Relaxed structures: Rh3Al

In Rh3Al, one Rh atom in 24 (12-fold site) was replaced by Co or Ag. All runs used one cell of 32 atoms, in which the atoms and the lattice relaxed.

Rh3Al (P4/mbm), relaxed in r2SCAN+rVV10:
{"group": "P4/mbm", "cell": {"a": 5.171, "c": 4.059}, "sites": [["Al", "2d", 0, 0.5, 0], ["Rh", "2a", 0, 0, 0], ["Rh", "4h", 0.1991, 0.3009, 0.5]]}

Rh3Al (P4/mbm), relaxed in HISS:
{"group": "P4/mbm", "cell": {"a": 5.145, "c": 4.036}, "sites": [["Al", "2d", 0, 0.5, 0], ["Rh", "2a", 0, 0, 0], ["Rh", "4h", 0.1993, 0.3007, 0.5]]}

Rh3Al (P4/mbm), relaxed in HSE06:
{"group": "P4/mbm", "cell": {"a": 5.16, "c": 4.052}, "sites": [["Al", "2d", 0, 0.5, 0], ["Rh", "2a", 0, 0, 0], ["Rh", "4h", 0.1989, 0.3011, 0.5]]}

Co substituting for Rh (12-fold site) in Rh3Al (P4/mbm), 1 in 24, spin-polarized, relaxed in r2SCAN:
{"group": "I4/m", "cell": {"a": 10.406, "c": 8.06}, "sites": [["Al", "8h", 0.0011, 0.746, 0], ["Al", "8h", 0.0019, 0.2497, 0.5], ["Co", "2a", 0, 0, 0], ["Rh", "2b", 0, 0, 0.5], ["Rh", "4c", 0, 0.5, 0], ["Rh", "8h", 0.248, 0.7507, 0.5], ["Rh", "16i", 0.0981, 0.1497, 0.2446], ["Rh", "16i", 0.0999, 0.6503, 0.251]]}

Co substituting for Rh (12-fold site) in Rh3Al (P4/mbm), 1 in 24, spin-polarized, relaxed in PBEsol:
{"group": "I4/m", "cell": {"a": 10.326, "c": 8.061}, "sites": [["Al", "8h", 0.0025, 0.7502, 0.5], ["Al", "8h", 0.0032, 0.2487, 0], ["Co", "2a", 0, 0, 0], ["Rh", "2b", 0, 0, 0.5], ["Rh", "4c", 0, 0.5, 0], ["Rh", "8h", 0.2474, 0.2501, 0.5], ["Rh", "16i", 0.0987, 0.8508, 0.2451], ["Rh", "16i", 0.0999, 0.3497, 0.2503]]}

Co substituting for Rh (12-fold site) in Rh3Al (P4/mbm), 1 in 24, spin-polarized, relaxed in r2SCAN+rVV10:
{"group": "I4/m", "cell": {"a": 10.378, "c": 8.041}, "sites": [["Al", "8h", 0.0013, 0.2537, 0], ["Al", "8h", 0.002, 0.7503, 0.5], ["Co", "2a", 0, 0, 0], ["Rh", "2b", 0, 0, 0.5], ["Rh", "4c", 0, 0.5, 0], ["Rh", "8h", 0.2479, 0.2493, 0.5], ["Rh", "16i", 0.0982, 0.8505, 0.2447], ["Rh", "16i", 0.1, 0.3498, 0.251]]}

Ag substituting for Rh (12-fold site) in Rh3Al (P4/mbm), 1 in 24, relaxed in r2SCAN:
{"group": "I4/m", "cell": {"a": 10.417, "c": 8.125}, "sites": [["Ag", "2a", 0, 0, 0], ["Al", "8h", 0.0024, 0.2498, 0.5], ["Al", "8h", 0.0055, 0.7422, 0], ["Rh", "2b", 0, 0, 0.5], ["Rh", "4c", 0, 0.5, 0], ["Rh", "8h", 0.2474, 0.2509, 0], ["Rh", "16i", 0.0988, 0.8478, 0.2525], ["Rh", "16i", 0.0989, 0.3491, 0.2506]]}

Ag substituting for Rh (12-fold site) in Rh3Al (P4/mbm), 1 in 24, relaxed in PBEsol:
{"group": "I4/m", "cell": {"a": 10.368, "c": 8.1}, "sites": [["Ag", "2a", 0, 0, 0], ["Al", "8h", 0.0019, 0.7501, 0.5], ["Al", "8h", 0.0047, 0.2568, 0], ["Rh", "2b", 0, 0, 0.5], ["Rh", "4c", 0, 0.5, 0], ["Rh", "8h", 0.2479, 0.7492, 0], ["Rh", "16i", 0.099, 0.6507, 0.2505], ["Rh", "16i", 0.0992, 0.1518, 0.2523]]}

Ag substituting for Rh (12-fold site) in Rh3Al (P4/mbm), 1 in 24, relaxed in r2SCAN+rVV10:
{"group": "I4/m", "cell": {"a": 10.389, "c": 8.104}, "sites": [["Ag", "2a", 0, 0, 0], ["Al", "8h", 0.0022, 0.2498, 0.5], ["Al", "8h", 0.0051, 0.7426, 0], ["Rh", "2b", 0, 0, 0.5], ["Rh", "4c", 0, 0.5, 0], ["Rh", "8h", 0.2476, 0.2508, 0], ["Rh", "16i", 0.0989, 0.848, 0.2524], ["Rh", "16i", 0.099, 0.3492, 0.2506]]}

Ag substituting for Rh (12-fold site) in Rh3Al (P4/mbm), 1 in 24, relaxed in HISS:
{"group": "I4/m", "cell": {"a": 10.342, "c": 8.06}, "sites": [["Ag", "2a", 0, 0, 0], ["Al", "8h", 0.0026, 0.7505, 0.5], ["Al", "8h", 0.0057, 0.2586, 0], ["Rh", "2b", 0, 0, 0.5], ["Rh", "4c", 0, 0.5, 0], ["Rh", "8h", 0.2474, 0.7495, 0], ["Rh", "16i", 0.0983, 0.1525, 0.2528], ["Rh", "16i", 0.099, 0.6507, 0.2507]]}

Ag substituting for Rh (12-fold site) in Rh3Al (P4/mbm), 1 in 24, relaxed in HSE06:
{"group": "I4/m", "cell": {"a": 10.368, "c": 8.097}, "sites": [["Ag", "2a", 0, 0, 0], ["Al", "8h", 0.0025, 0.7503, 0.5], ["Al", "8h", 0.0055, 0.2582, 0], ["Rh", "2b", 0, 0, 0.5], ["Rh", "4c", 0, 0.5, 0], ["Rh", "8h", 0.2474, 0.7495, 0], ["Rh", "16i", 0.0983, 0.1526, 0.2528], ["Rh", "16i", 0.0988, 0.6509, 0.2507]]}
